Crystal record: Cs2Mn2ZnO4 (C2/c)

The starting structure is that of Rb2Zn3O4 (C2/c), with the Zn on one of its sites replaced by Mn, and Rb replaced by Cs.

VASP relaxed the atoms and the lattice in PBE+U, with PBE PAW potentials (O, Mn_pv, Zn, Cs_sv), a 520 eV cutoff, Gaussian smearing of 0.05 eV, U = 3.9 eV on Mn d and 4×4×4 k-points along the computed cell's own vectors. r2SCAN was run once at that geometry, with no U, from the same starting spins. The spins are collinear and spin–orbit coupling is left out, so no moment has an orbital part. An atom's moment is the part within a sphere round it, so the atoms' moments needn't add up to the cell's. In a test, such moments on V to Ni lay typically 0.2 to 0.4 μB from measured ordered moments. In a test, a search of spin orders like the one below ended with antiparallel spins for three in four known antiferromagnets, and with parallel ones for seven in eight ferromagnets.

Computing times, on virtual CPUs of a shared server
Method | k-points | Work | Runs | Total CPU time
PBE+U (VASP) | 4×4×4 | 1 cell of 18 atoms, relaxed | 11 | 5.9 h
r2SCAN (VASP) | 4×4×4 | 1 cell of 18 atoms, fixed geometry | 1 | 64 min
A total includes any relaxation, mostly from another method's geometry, and further runs for band edges, spin states, other properties or references, whose cells and meshes can differ.

The PBE+U formation energy is against the pure elements, each relaxed by the same method but with no U on Mn. It includes the fitted corrections of Wang et al. (2021) that the Materials Project uses: −0.687 eV for each O and −1.668 eV for each Mn. In a test on known compounds, such values lay typically 0.05 eV per atom from measured enthalpies, and over 0.18 in one case of ten. It doesn't show whether the crystal is stable against other compounds.

The crystal is monoclinic (C2/c). Its 18-atom cell in POSCAR format:
Cs2Mn2ZnO4
1.0
8.0693 -3.5425 0.1027
8.0693 3.5425 0.1027
-1.1387 0 5.7805
O Mn Zn Cs
8 4 2 4
Direct
0.1319 0.3746 0.212
0.6254 0.8681 0.288
0.8681 0.6254 0.788
0.3746 0.1319 0.712
0.5663 0.3 0.4627
0.7 0.4337 0.0373
0.3 0.5663 0.9627
0.4337 0.7 0.5373
0.8109 0.5856 0.0905
0.4144 0.1891 0.4095
0.1891 0.4144 0.9095
0.5856 0.8109 0.5905
0.4881 0.5119 0.25
0.5119 0.4881 0.75
0.2629 0.96 0.0126
0.04 0.7371 0.4874
0.7371 0.04 0.9874
0.96 0.2629 0.5126

Spin moments in μB, in the same order of atoms:
PBE+U: 0.02 0.02 −0.02 −0.02 0.02 0.02 −0.02 −0.02 4.52 4.52 −4.52 −4.52 0.00 0.00 0.00 0.00 0.00 0.00
r2SCAN: 0.03 0.03 −0.03 −0.03 0.05 0.05 −0.05 −0.05 4.38 4.38 −4.38 −4.38 0.00 0.00 0.00 0.00 0.00 0.00

Property | Method and value
Net spin moment of the 18-atom cell | PBE+U gives 0.00 μB, r2SCAN gives 0.00 μB
Formation energy | PBE+U gives −1.733 eV/atom
Volume | PBE+U gives 18.41 Å³ per atom

In PBE+U the state given has antiparallel spins that cancel, and a gap at the computed k-points. Its spins started with sizes of 5 μB on Mn. The crystal was first relaxed from a start with parallel spins, and two other patterns of signs were then tried at that geometry. The lower lay 78 meV per atom of Mn below the first state, so it was relaxed in its turn and is the one given. The first had parallel spins, with a net moment of 20.00 μB for this cell. An order that wasn't tried may lie lower. The relaxation kept the symmetry of the atoms and their starting spins. Any distortions of under 0.02 Å were then averaged out.